Relaxed structures: SnSi7

Hydrostatic pressure was applied to SnSi7. The atoms and the lattice relaxed at each pressure.

SnSi7 (R3), relaxed in PBEsol (VASP):
{"group": "R3", "cell": {"a": 9.659, "c": 5.7}, "sites": [["Si", "3a", 0, 0, 0.265], ["Si", "9b", 0.0238, 0.2596, 0.2549], ["Si", "9b", 0.0941, 0.7144, 0.402], ["Sn", "3a", 0, 0, 0.7642]]}

SnSi7 (R3), at 1.5 GPa, relaxed in PBEsol (VASP):
{"group": "R3", "cell": {"a": 9.598, "c": 5.67}, "sites": [["Si", "3a", 0, 0, 0.2677], ["Si", "9b", 0.0226, 0.2588, 0.2523], ["Si", "9b", 0.0945, 0.7154, 0.4042], ["Sn", "3a", 0, 0, 0.7628]]}

SnSi7 (R3), at 3 GPa, relaxed in PBEsol (VASP):
{"group": "R3", "cell": {"a": 9.541, "c": 5.641}, "sites": [["Si", "3a", 0, 0, 0.2699], ["Si", "9b", 0.0211, 0.258, 0.2501], ["Si", "9b", 0.0948, 0.7164, 0.4054], ["Sn", "3a", 0, 0, 0.7637]]}

SnSi7 (R3), at 4.5 GPa, relaxed in PBEsol (VASP):
{"group": "R3", "cell": {"a": 9.485, "c": 5.616}, "sites": [["Si", "3a", 0, 0, 0.2722], ["Si", "9b", 0.0195, 0.257, 0.248], ["Si", "9b", 0.0951, 0.7175, 0.4061], ["Sn", "3a", 0, 0, 0.7655]]}

SnSi7 (R3), at 6 GPa, relaxed in PBEsol (VASP):
{"group": "R3", "cell": {"a": 9.428, "c": 5.595}, "sites": [["Si", "3a", 0, 0, 0.2753], ["Si", "9b", 0.017, 0.2559, 0.2462], ["Si", "9b", 0.0953, 0.7186, 0.4055], ["Sn", "3a", 0, 0, 0.7695]]}
